Computed properties of MnFeCo2 (I-4m2)

This crystal was built from MnFeNi2 (I-4m2; itself made from Ni3Fe by substitution) by replacing Ni by Co.

VASP relaxed the cell in PBE, with PBE PAW potentials (Mn_pv, Fe, Co), a 500 eV cutoff, Gaussian smearing of 0.1 eV. A copy was also relaxed with the machine-learned potential PET-OMat-S.

Computing times, on virtual CPUs of a shared server
Method | k-points | Work | Runs | Total CPU time
PBE (VASP) | 13×13×13 | 5 cells of 4 atoms, relaxed | 36 | 3.7 h
PET-OMat-S | n/a | 5 cells of 4 atoms, relaxed, some with phonons and elastic constants | 105 | 0.7 min
This crystal was computed as one of a series. A total includes any relaxation, mostly from another method's geometry, and further runs for band edges, spin states, other properties or references, whose cells and meshes can differ.

The density of states is a broadened average over interpolated bands, and can be 20% or more from the value at the Fermi level itself. The formation energy's elemental references include antiferromagnetic fcc Mn. The Fermi velocity is from interpolated bands, which at times puts it 10 to 20% too low. Bulk MnFeCo2 was computed with parallel spins. At its relaxed geometry under PBE, the lower of two antiparallel starts ends about 40 meV per magnetic atom lower, so the moment, gap and stability given are not the ground state's.

Property | PBE | PET-OMat-S
Formation energy (eV/atom) | 0.091 | 0.036
Spin moment per atom (μB) | 0.97 | n/a
Volume per atom (Å³) | 10.63 | 10.90
Bulk modulus (GPa) | n/a | 127
Density of states at E_F (states/eV per atom) | 1.42 | n/a
Mean Fermi velocity (10⁵ m/s) | 2.6 | n/a

It has no band gap in PBE, and the states at the Fermi level are mainly Co d, Mn d and Fe d. The force field MEAM disagrees on the bulk modulus, giving 193 GPa.

At 0 K, PET-OMat-S finds no imaginary vibration in a supercell of 32 atoms. In PBE it is unstable against its elements.

The crystal is tetragonal (I-4m2). Its primitive cell in extended XYZ format, in Å:
4
Lattice="-1.7338 1.7338 3.5346 1.7338 -1.7338 3.5346 1.7338 1.7338 -3.5346" pbc="T T T"
Mn 1.734 0 1.767
Fe 0 0 0
Co 0 0 3.535
Co 0 1.734 1.767